Relaxed structures: WCrO4

In WCrO4, one W atom in 4 was replaced by Mo, Sb or Bi. All runs used one cell of 24 atoms, in which the atoms and the lattice relaxed.

WCrO4 (Cmmm), spin-polarized, not the ground state, relaxed in r2SCAN+rVV10:
{"group": "Cmmm", "cell": {"a": 6.446, "b": 6.692, "c": 2.903}, "sites": [["Cr", "2a", 0, 0, 0], ["O", "4h", 0.205, 0, 0.5], ["O", "4i", 0, 0.2942, 0], ["W", "2c", 0, 0.5, 0.5]]}

WCrO4 (Cmmm), spin-polarized, not the ground state, relaxed in HSE06:
{"group": "Cmmm", "cell": {"a": 6.453, "b": 6.73, "c": 2.881}, "sites": [["Cr", "2a", 0, 0, 0], ["O", "4h", 0.2064, 0, 0.5], ["O", "4i", 0, 0.2938, 0], ["W", "2c", 0, 0.5, 0.5]]}

Mo substituting for W in WCrO4 (Cmmm), 1 in 4, spin-polarized, not the ground state, relaxed in r2SCAN:
{"group": "Immm", "cell": {"a": 6.433, "b": 6.688, "c": 11.788}, "sites": [["Cr", "4i", 0, 0, 0.1256], ["Cr", "4i", 0, 0, 0.3765], ["Mo", "2d", 0, 0.5, 0], ["O", "4e", 0.202, 0, 0], ["O", "4f", 0.1994, 0, 0.5], ["O", "8l", 0, 0.2897, 0.1301], ["O", "8l", 0, 0.3063, 0.3732], ["O", "8m", 0.205, 0, 0.2496], ["W", "2b", 0, 0.5, 0.5], ["W", "4j", 0, 0.5, 0.2385]]}

Mo substituting for W in WCrO4 (Cmmm), 1 in 4, spin-polarized, not the ground state, relaxed in PBEsol:
{"group": "Immm", "cell": {"a": 6.429, "b": 6.665, "c": 11.617}, "sites": [["Cr", "4i", 0, 0, 0.1253], ["Cr", "4i", 0, 0, 0.3762], ["Mo", "2d", 0, 0.5, 0], ["O", "4e", 0.2015, 0, 0], ["O", "4f", 0.2016, 0, 0.5], ["O", "8l", 0, 0.2895, 0.1279], ["O", "8l", 0, 0.2997, 0.3751], ["O", "8m", 0.2031, 0, 0.2492], ["W", "2b", 0, 0.5, 0.5], ["W", "4j", 0, 0.5, 0.2424]]}

Mo substituting for W in WCrO4 (Cmmm), 1 in 4, spin-polarized, not the ground state, relaxed in r2SCAN+rVV10:
{"group": "Immm", "cell": {"a": 6.417, "b": 6.662, "c": 11.774}, "sites": [["Cr", "4i", 0, 0, 0.1254], ["Cr", "4i", 0, 0, 0.3763], ["Mo", "2d", 0, 0.5, 0], ["O", "4e", 0.2019, 0, 0], ["O", "4f", 0.1994, 0, 0.5], ["O", "8l", 0, 0.2894, 0.1299], ["O", "8l", 0, 0.3055, 0.3726], ["O", "8m", 0.2046, 0, 0.2495], ["W", "2b", 0, 0.5, 0.5], ["W", "4j", 0, 0.5, 0.2386]]}

Mo substituting for W in WCrO4 (Cmmm), 1 in 4, spin-polarized, not the ground state, relaxed in HSE06:
{"group": "Immm", "cell": {"a": 6.411, "b": 6.668, "c": 11.809}, "sites": [["Cr", "4i", 0, 0, 0.1257], ["Cr", "4i", 0, 0, 0.3763], ["Mo", "2d", 0, 0.5, 0], ["O", "4e", 0.2024, 0, 0], ["O", "4f", 0.199, 0, 0.5], ["O", "8l", 0, 0.2904, 0.1311], ["O", "8l", 0, 0.3083, 0.3701], ["O", "8m", 0.2051, 0, 0.2501], ["W", "2b", 0, 0.5, 0.5], ["W", "4j", 0, 0.5, 0.2376]]}

Sb substituting for W in WCrO4 (Cmmm), 1 in 4, spin-polarized, not the ground state, relaxed in r2SCAN:
{"group": "Immm", "cell": {"a": 6.428, "b": 6.644, "c": 11.929}, "sites": [["Cr", "4i", 0, 0, 0.125], ["Cr", "4i", 0, 0, 0.3747], ["O", "4e", 0.2036, 0, 0], ["O", "4f", 0.1952, 0, 0.5], ["O", "8l", 0, 0.2926, 0.3771], ["O", "8l", 0, 0.3055, 0.1293], ["O", "8m", 0.2034, 0, 0.2476], ["Sb", "2d", 0, 0.5, 0], ["W", "2b", 0, 0.5, 0.5], ["W", "4j", 0, 0.5, 0.2605]]}

Sb substituting for W in WCrO4 (Cmmm), 1 in 4, spin-polarized, not the ground state, relaxed in PBEsol:
{"group": "Immm", "cell": {"a": 6.421, "b": 6.63, "c": 11.847}, "sites": [["Cr", "4i", 0, 0, 0.125], ["Cr", "4i", 0, 0, 0.3742], ["O", "4e", 0.202, 0, 0], ["O", "4f", 0.192, 0, 0.5], ["O", "8l", 0, 0.29, 0.3768], ["O", "8l", 0, 0.3041, 0.1316], ["O", "8m", 0.2017, 0, 0.2478], ["Sb", "2d", 0, 0.5, 0], ["W", "2b", 0, 0.5, 0.5], ["W", "4j", 0, 0.5, 0.2617]]}

Sb substituting for W in WCrO4 (Cmmm), 1 in 4, spin-polarized, not the ground state, relaxed in r2SCAN+rVV10:
{"group": "Immm", "cell": {"a": 6.413, "b": 6.624, "c": 11.91}, "sites": [["Cr", "4i", 0, 0, 0.125], ["Cr", "4i", 0, 0, 0.3746], ["O", "4e", 0.2033, 0, 0], ["O", "4f", 0.1952, 0, 0.5], ["O", "8l", 0, 0.292, 0.3771], ["O", "8l", 0, 0.305, 0.1293], ["O", "8m", 0.2032, 0, 0.2478], ["Sb", "2d", 0, 0.5, 0], ["W", "2b", 0, 0.5, 0.5], ["W", "4j", 0, 0.5, 0.2605]]}

Sb substituting for W in WCrO4 (Cmmm), 1 in 4, spin-polarized, not the ground state, relaxed in HSE06:
{"group": "Immm", "cell": {"a": 6.4, "b": 6.605, "c": 11.999}, "sites": [["Cr", "4i", 0, 0, 0.1251], ["Cr", "4i", 0, 0, 0.3752], ["O", "4e", 0.2031, 0, 0], ["O", "4f", 0.1952, 0, 0.5], ["O", "8l", 0, 0.2955, 0.3776], ["O", "8l", 0, 0.3059, 0.1279], ["O", "8m", 0.2033, 0, 0.2472], ["Sb", "2d", 0, 0.5, 0], ["W", "2b", 0, 0.5, 0.5], ["W", "4j", 0, 0.5, 0.258]]}

Bi substituting for W in WCrO4 (Cmmm), 1 in 4, spin-polarized, not the ground state, relaxed in r2SCAN:
{"group": "Immm", "cell": {"a": 6.524, "b": 6.585, "c": 12.461}, "sites": [["Bi", "2d", 0, 0.5, 0], ["Cr", "4i", 0, 0, 0.1296], ["Cr", "4i", 0, 0, 0.3776], ["O", "4e", 0.2014, 0, 0], ["O", "4f", 0.1738, 0, 0.5], ["O", "8l", 0, 0.296, 0.1495], ["O", "8l", 0, 0.3069, 0.3759], ["O", "8m", 0.2039, 0, 0.2461], ["W", "2b", 0, 0.5, 0.5], ["W", "4j", 0, 0.5, 0.2535]]}

Bi substituting for W in WCrO4 (Cmmm), 1 in 4, spin-polarized, not the ground state, relaxed in PBEsol:
{"group": "Immm", "cell": {"a": 6.514, "b": 6.582, "c": 12.272}, "sites": [["Bi", "2d", 0, 0.5, 0], ["Cr", "4i", 0, 0, 0.1288], ["Cr", "4i", 0, 0, 0.3765], ["O", "4e", 0.1997, 0, 0], ["O", "4f", 0.1725, 0, 0.5], ["O", "8l", 0, 0.2942, 0.1494], ["O", "8l", 0, 0.3014, 0.3799], ["O", "8m", 0.203, 0, 0.246], ["W", "2b", 0, 0.5, 0.5], ["W", "4j", 0, 0.5, 0.2558]]}

Bi substituting for W in WCrO4 (Cmmm), 1 in 4, spin-polarized, not the ground state, relaxed in r2SCAN+rVV10:
{"group": "Immm", "cell": {"a": 6.505, "b": 6.561, "c": 12.438}, "sites": [["Bi", "2d", 0, 0.5, 0], ["Cr", "4i", 0, 0, 0.1293], ["Cr", "4i", 0, 0, 0.3773], ["O", "4e", 0.201, 0, 0], ["O", "4f", 0.1738, 0, 0.5], ["O", "8l", 0, 0.2958, 0.1491], ["O", "8l", 0, 0.3063, 0.376], ["O", "8m", 0.2035, 0, 0.2462], ["W", "2b", 0, 0.5, 0.5], ["W", "4j", 0, 0.5, 0.2535]]}

Bi substituting for W in WCrO4 (Cmmm), 1 in 4, spin-polarized, not the ground state, relaxed in HSE06:
{"group": "Immm", "cell": {"a": 6.51, "b": 6.584, "c": 12.458}, "sites": [["Bi", "2d", 0, 0.5, 0], ["Cr", "4i", 0, 0, 0.1301], ["Cr", "4i", 0, 0, 0.3781], ["O", "4e", 0.2023, 0, 0], ["O", "4f", 0.1736, 0, 0.5], ["O", "8l", 0, 0.297, 0.15], ["O", "8l", 0, 0.3089, 0.3753], ["O", "8m", 0.2045, 0, 0.2462], ["W", "2b", 0, 0.5, 0.5], ["W", "4j", 0, 0.5, 0.2529]]}
